Zn4Ga7Al (Amm2)

Zn4Ga7Al was derived from Au4Ga7Al (Amm2; itself made from AuGa2 by substitution) by replacing Au by Zn.

GPAW relaxed the cell in PBEsol, with GPAW's PBE PAW data sets, plane waves to 550 eV, Gaussian smearing of 0.1 eV. A copy was also relaxed with the machine-learned potential PET-OMat-S.

Computing times, on virtual CPUs of a shared server
Method | k-points | One run
PBEsol (GPAW) | 7×4×4 | 2.5 min on 2 CPUs
rSCAN (GPAW) | 7×4×4 | 3.9 min on 6 CPUs
PET-OMat-S | n/a | under 1 s on 1 CPU
One run is the wall time to compute the 12-atom cell from scratch, at fixed geometry with those k-points, plus any analysis of its bands, orbitals and charges, which differs between methods.

The density of states is a broadened average over interpolated bands, and can be 20% or more from the value at the Fermi level itself.

The crystal is orthorhombic (Amm2). Its primitive cell in POSCAR format:
Zn4Ga7Al
1.0
4.2203 0 0
0 -4.1686 -6.0841
0 4.1686 -6.0841
Al Ga Zn
1 7 4
Direct
0.5 0.6254 0.6254
0.5 0.8736 0.8736
0 0.8753 0.3785
0 0.6235 0.1231
0 0.3785 0.8753
0 0.1231 0.6235
0.5 0.3791 0.3791
0.5 0.1217 0.1217
0 0.999 0.999
0.5 0.0026 0.4974
0.5 0.4974 0.0026
0 0.5008 0.5008

At 0 K, PET-OMat-S finds it unstable, with imaginary vibration at the zone centre (down to 29i cm⁻¹).

Property | PBEsol | PET-OMat-S
Formation energy (eV/atom) | 0.015 | 0.027
Volume per atom (Å³) | 17.84 | 18.90
Density of states within 0.4 eV of E_F (states/eV per atom) | 0.32 | n/a

It has no band gap in PBEsol.